BaSrGe (F-43m)

BaSrGe was built from BaSrSi (F-43m) by replacing Si by Ge.

Method
The geometry is from r2SCAN (VASP, 520 eV cutoff) under symmetry constraints. Single-point runs followed with the hybrid HSE06 (VASP).

Computing times, on virtual CPUs of a shared Intel Xeon server
Method | k-points | One run
r2SCAN (VASP) | 7×7×7 | not given
GLLB-SC (GPAW) | 7×7×7 | 49 s on 1 CPU
TASK (VASP) | 7×7×7 | not given
M05-2X (VASP) | 4×4×4 | not given
HSE06 (VASP) | 4×4×4 | not given
One run is the wall time to compute the 3-atom cell from scratch, at fixed geometry with those k-points, plus any analysis of its bands, orbitals and charges, which differs between methods.

A mobility here is the drift mobility that phonons alone allow, with no impurities, defects or alloy disorder; a Hall mobility can be 0.6 to 2 times that. It is from the Boltzmann equation at the r2SCAN geometry, with bands fitted to a separate HSE06 run and spin–orbit coupling added. The phonons and couplings are PBEsol's, as the program for them takes no meta-GGA. The phonons are adjusted to match the speeds of sound and zone-centre vibrations of r2SCAN (VASP), and PBEsol's permittivity is lowered by a rule tuned to measured ones. In tests with r2SCAN the mobility was 0.7 to 1.2 times the highest measured one for the purest crystals (Si, Ge, GaAs and InP). Across 33 crystals this ratio was typically 1.3, as it was with PBEsol, and between 0.8 and 5 in four cases out of five. A change of under about 10% can be numerical. For electrons, two kinds of valley lie so close in energy that HSE06's usual error could change the mobility greatly. A review of the runs doubts the band gap from LDA (GPAW), as a threshold in the analysis may have set a very small gap to zero, or decided whether a gap counts as direct.

Properties
Band gap (eV): r2SCAN gives 0.36, HSE06 gives 0.57
Formation energy (eV/atom): r2SCAN gives −0.609
Volume per atom (Å³): r2SCAN gives 40.51
Electron mobility at 300 K (mean over directions), in cm²/(V s): r2SCAN gives 17.6

In r2SCAN the gap is direct; the valence edge is mainly Ge p; the conduction edge is mainly Sr d and Ba d. M05-2X typically makes a semiconductor's gap 2.1 eV too wide. The hybrid M05-2X in the program VASP disagrees on the band gap, giving 2.19 eV. LDA in the program GPAW disagrees on the band gap, giving 0.00 eV.

Stability
At 0 K, r2SCAN finds no imaginary vibration at the zone centre.

Structure
The crystal is cubic (F-43m). Its primitive cell in JSON:
{"lattice_angstrom": [[0.0, 3.9313, 3.9313], [3.9313, 0.0, 3.9313], [3.9313, 3.9313, 0.0]], "species": ["Ge", "Sr", "Ba"], "fractional": [[0.75, 0.75, 0.75], [0.5, 0.5, 0.5], [0.0, 0.0, 0.0]]}